Relaxed structures: SrLaCuS3

A uniaxial stress strained SrLaCuS3 along [010]. Positive strain is tensile. Indices refer to the conventional cell of the ordered crystal (Cmcm). The atoms and the rest of the lattice relaxed, so that the only stress is the imposed one.

SrLaCuS3 (Cmcm), -1.6% uniaxial strain along [010], relaxed in r2SCAN (VASP):
{"group": "Cmcm", "cell": {"a": 4.07, "b": 12.762, "c": 10.907}, "sites": [["Cu", "4c", 0, 0.4713, 0.25], ["La", "4a", 0, 0, 0], ["S", "4c", 0, 0.0749, 0.25], ["S", "8f", 0, 0.3586, 0.0825], ["Sr", "4c", 0, 0.251, 0.75]]}

SrLaCuS3 (Cmcm), -1.6% uniaxial strain along [010], relaxed in PBEsol (GPAW):
{"group": "Cmcm", "cell": {"a": 4.024, "b": 12.575, "c": 10.777}, "sites": [["Cu", "4c", 0, 0.4717, 0.25], ["La", "4a", 0, 0, 0], ["S", "4c", 0, 0.0748, 0.25], ["S", "8f", 0, 0.3568, 0.0819], ["Sr", "4c", 0, 0.2515, 0.75]]}

SrLaCuS3 (Cmcm), -0.8% uniaxial strain along [010], relaxed in r2SCAN (VASP):
{"group": "Cmcm", "cell": {"a": 4.062, "b": 12.866, "c": 10.882}, "sites": [["Cu", "4c", 0, 0.4718, 0.25], ["La", "4a", 0, 0, 0], ["S", "4c", 0, 0.0754, 0.25], ["S", "8f", 0, 0.3593, 0.0826], ["Sr", "4c", 0, 0.251, 0.75]]}

SrLaCuS3 (Cmcm), -0.8% uniaxial strain along [010], relaxed in PBEsol (GPAW):
{"group": "Cmcm", "cell": {"a": 4.015, "b": 12.678, "c": 10.751}, "sites": [["Cu", "4c", 0, 0.4721, 0.25], ["La", "4a", 0, 0, 0], ["S", "4c", 0, 0.0752, 0.25], ["S", "8f", 0, 0.3574, 0.082], ["Sr", "4c", 0, 0.2515, 0.75]]}

SrLaCuS3 (Cmcm), +0.8% uniaxial strain along [010], relaxed in r2SCAN (VASP):
{"group": "Cmcm", "cell": {"a": 4.047, "b": 13.073, "c": 10.83}, "sites": [["Cu", "4c", 0, 0.4726, 0.25], ["La", "4a", 0, 0, 0], ["S", "4c", 0, 0.0763, 0.25], ["S", "8f", 0, 0.3605, 0.0829], ["Sr", "4c", 0, 0.2508, 0.75]]}

SrLaCuS3 (Cmcm), +0.8% uniaxial strain along [010], relaxed in PBEsol (GPAW):
{"group": "Cmcm", "cell": {"a": 3.999, "b": 12.882, "c": 10.703}, "sites": [["Cu", "4c", 0, 0.4729, 0.25], ["La", "4a", 0, 0, 0], ["S", "4c", 0, 0.0761, 0.25], ["S", "8f", 0, 0.3587, 0.0824], ["Sr", "4c", 0, 0.2514, 0.75]]}

SrLaCuS3 (Cmcm), +1.6% uniaxial strain along [010], relaxed in r2SCAN (VASP):
{"group": "Cmcm", "cell": {"a": 4.04, "b": 13.177, "c": 10.806}, "sites": [["Cu", "4c", 0, 0.4727, 0.25], ["La", "4a", 0, 0, 0], ["S", "4c", 0, 0.0766, 0.25], ["S", "8f", 0, 0.361, 0.0829], ["Sr", "4c", 0, 0.2508, 0.75]]}

SrLaCuS3 (Cmcm), +1.6% uniaxial strain along [010], relaxed in PBEsol (GPAW):
{"group": "Cmcm", "cell": {"a": 3.992, "b": 12.984, "c": 10.68}, "sites": [["Cu", "4c", 0, 0.4733, 0.25], ["La", "4a", 0, 0, 0], ["S", "4c", 0, 0.0766, 0.25], ["S", "8f", 0, 0.3593, 0.0826], ["Sr", "4c", 0, 0.2513, 0.75]]}

SrLaCuS3 (Cmcm), +1.6% uniaxial strain along [010], other dimensions held, relaxed in r2SCAN (VASP):
{"group": "Cmcm", "cell": {"a": 4.055, "b": 13.177, "c": 10.855}, "sites": [["Cu", "4c", 0, 0.4732, 0.25], ["La", "4a", 0, 0, 0], ["S", "4c", 0, 0.0767, 0.25], ["S", "8f", 0, 0.3616, 0.0834], ["Sr", "4c", 0, 0.2504, 0.75]]}

SrLaCuS3 (Cmcm), +1.6% uniaxial strain along [010], other dimensions held, relaxed in PBEsol (GPAW):
{"group": "Cmcm", "cell": {"a": 4.007, "b": 12.984, "c": 10.727}, "sites": [["Cu", "4c", 0, 0.4739, 0.25], ["La", "4a", 0, 0, 0], ["S", "4c", 0, 0.0767, 0.25], ["S", "8f", 0, 0.3599, 0.0831], ["Sr", "4c", 0, 0.2508, 0.75]]}
